Relaxed structures: PbHfS3

A uniaxial stress strained PbHfS3 along [010]. Positive strain is tensile. The atoms and the rest of the lattice relaxed, so that the only stress is the imposed one.

PbHfS3 (Pnma), relaxed in PBE (Quantum ESPRESSO):
{"group": "Pnma", "cell": {"a": 9.307, "b": 3.788, "c": 14.182}, "sites": [["Hf", "4c", 0.1627, 0.25, 0.0485], ["Pb", "4c", 0.0315, 0.25, 0.6709], ["S", "4c", 0.0099, 0.25, 0.8963], ["S", "4c", 0.1747, 0.25, 0.4903], ["S", "4c", 0.2335, 0.75, 0.7121]]}

PbHfS3 (Pnma), relaxed in PBEsol (VASP):
{"group": "Pnma", "cell": {"a": 8.881, "b": 3.716, "c": 13.768}, "sites": [["Hf", "4c", 0.1659, 0.25, 0.0506], ["Pb", "4c", 0.0099, 0.25, 0.6737], ["S", "4c", 0.0128, 0.25, 0.8939], ["S", "4c", 0.1668, 0.25, 0.4892], ["S", "4c", 0.2284, 0.75, 0.7167]]}

PbHfS3 (Pnma), -0.5% uniaxial strain along [010], relaxed in PBE (Quantum ESPRESSO):
{"group": "Pnma", "cell": {"a": 9.333, "b": 3.769, "c": 14.193}, "sites": [["Hf", "4c", 0.1625, 0.25, 0.0485], ["Pb", "4c", 0.033, 0.25, 0.6716], ["S", "4c", 0.0104, 0.25, 0.8963], ["S", "4c", 0.1748, 0.25, 0.4906], ["S", "4c", 0.2349, 0.75, 0.7125]]}

PbHfS3 (Pnma), -0.5% uniaxial strain along [010], relaxed in PBEsol (VASP):
{"group": "Pnma", "cell": {"a": 8.898, "b": 3.698, "c": 13.778}, "sites": [["Hf", "4c", 0.1657, 0.25, 0.0507], ["Pb", "4c", 0.0103, 0.25, 0.6738], ["S", "4c", 0.0133, 0.25, 0.8938], ["S", "4c", 0.1666, 0.25, 0.4893], ["S", "4c", 0.229, 0.75, 0.7168]]}

PbHfS3 (Pnma), -1% uniaxial strain along [010], relaxed in PBE (Quantum ESPRESSO):
{"group": "Pnma", "cell": {"a": 9.343, "b": 3.75, "c": 14.208}, "sites": [["Hf", "4c", 0.1623, 0.25, 0.0487], ["Pb", "4c", 0.0327, 0.25, 0.6713], ["S", "4c", 0.0109, 0.25, 0.8962], ["S", "4c", 0.1746, 0.25, 0.4906], ["S", "4c", 0.235, 0.75, 0.7125]]}

PbHfS3 (Pnma), -1% uniaxial strain along [010], relaxed in PBEsol (VASP):
{"group": "Pnma", "cell": {"a": 8.913, "b": 3.679, "c": 13.785}, "sites": [["Hf", "4c", 0.1656, 0.25, 0.0508], ["Pb", "4c", 0.0105, 0.25, 0.6738], ["S", "4c", 0.0137, 0.25, 0.8938], ["S", "4c", 0.1664, 0.25, 0.4892], ["S", "4c", 0.2294, 0.75, 0.7169]]}

PbHfS3 (Pnma), -1.5% uniaxial strain along [010], relaxed in PBE (Quantum ESPRESSO):
{"group": "Pnma", "cell": {"a": 9.364, "b": 3.731, "c": 14.22}, "sites": [["Hf", "4c", 0.162, 0.25, 0.0489], ["Pb", "4c", 0.0336, 0.25, 0.6716], ["S", "4c", 0.0115, 0.25, 0.8962], ["S", "4c", 0.1746, 0.25, 0.4908], ["S", "4c", 0.2359, 0.75, 0.7127]]}

PbHfS3 (Pnma), -1.5% uniaxial strain along [010], relaxed in PBEsol (VASP):
{"group": "Pnma", "cell": {"a": 8.933, "b": 3.66, "c": 13.793}, "sites": [["Hf", "4c", 0.1654, 0.25, 0.0509], ["Pb", "4c", 0.0112, 0.25, 0.6741], ["S", "4c", 0.0142, 0.25, 0.8937], ["S", "4c", 0.1663, 0.25, 0.4894], ["S", "4c", 0.2302, 0.75, 0.7171]]}

PbHfS3 (Pnma), -1.5% uniaxial strain along [010], other dimensions held, relaxed in PBE (Quantum ESPRESSO):
{"group": "Pnma", "cell": {"a": 9.317, "b": 3.731, "c": 14.182}, "sites": [["Hf", "4c", 0.1627, 0.25, 0.049], ["Pb", "4c", 0.0309, 0.25, 0.6718], ["S", "4c", 0.0115, 0.25, 0.8959], ["S", "4c", 0.1735, 0.25, 0.4905], ["S", "4c", 0.2347, 0.75, 0.7131]]}

PbHfS3 (Pnma), -1.5% uniaxial strain along [010], other dimensions held, relaxed in PBEsol (VASP):
{"group": "Pnma", "cell": {"a": 8.879, "b": 3.66, "c": 13.767}, "sites": [["Hf", "4c", 0.1656, 0.25, 0.0513], ["Pb", "4c", 0.0079, 0.25, 0.6742], ["S", "4c", 0.0149, 0.25, 0.8935], ["S", "4c", 0.1655, 0.25, 0.4894], ["S", "4c", 0.2291, 0.75, 0.7176]]}
